Relaxed structures: Sr2PtPd3Ga4

In Sr2PtPd3Ga4, every Pt atom was replaced by Co, Ru or Au. Each began in the structure of Sr2PtPd3Ga4, and the atoms and the lattice relaxed within its symmetry.

Sr2PtPd3Ga4 (P-4m2), relaxed in PBEsol (GPAW):
{"group": "P-4m2", "cell": {"a": 4.38, "c": 10.201}, "sites": [["Ga", "1c", 0.5, 0.5, 0.5], ["Ga", "1d", 0, 0, 0.5], ["Ga", "2g", 0, 0.5, 0.8768], ["Pd", "1a", 0, 0, 0], ["Pd", "2g", 0, 0.5, 0.629], ["Pt", "1b", 0.5, 0.5, 0], ["Sr", "2g", 0, 0.5, 0.2462]]}

Sr2CoPd3Ga4 (P-4m2), spin-polarized, relaxed in PBEsol (GPAW) (doubtful: it relaxed to a cell whose proportions differ from the given one's by over 8%):
{"group": "P-4m2", "cell": {"a": 4.287, "c": 10.314}, "sites": [["Co", "1b", 0.5, 0.5, 0], ["Ga", "1c", 0.5, 0.5, 0.5], ["Ga", "1d", 0, 0, 0.5], ["Ga", "2g", 0, 0.5, 0.8834], ["Pd", "1a", 0, 0, 0], ["Pd", "2g", 0, 0.5, 0.6339], ["Sr", "2g", 0, 0.5, 0.2425]]}

Sr2RuPd3Ga4 (P-4m2), relaxed in PBEsol (GPAW):
{"group": "P-4m2", "cell": {"a": 4.328, "c": 10.304}, "sites": [["Ga", "1c", 0.5, 0.5, 0.5], ["Ga", "1d", 0, 0, 0.5], ["Ga", "2g", 0, 0.5, 0.8795], ["Pd", "1a", 0, 0, 0], ["Pd", "2g", 0, 0.5, 0.6296], ["Ru", "1b", 0.5, 0.5, 0], ["Sr", "2g", 0, 0.5, 0.2412]]}

Sr2AuPd3Ga4 (P-4m2), relaxed in PBEsol (GPAW):
{"group": "P-4m2", "cell": {"a": 4.433, "c": 10.167}, "sites": [["Au", "1b", 0.5, 0.5, 0], ["Ga", "1c", 0.5, 0.5, 0.5], ["Ga", "1d", 0, 0, 0.5], ["Ga", "2g", 0, 0.5, 0.8712], ["Pd", "1a", 0, 0, 0], ["Pd", "2g", 0, 0.5, 0.6245], ["Sr", "2g", 0, 0.5, 0.2486]]}
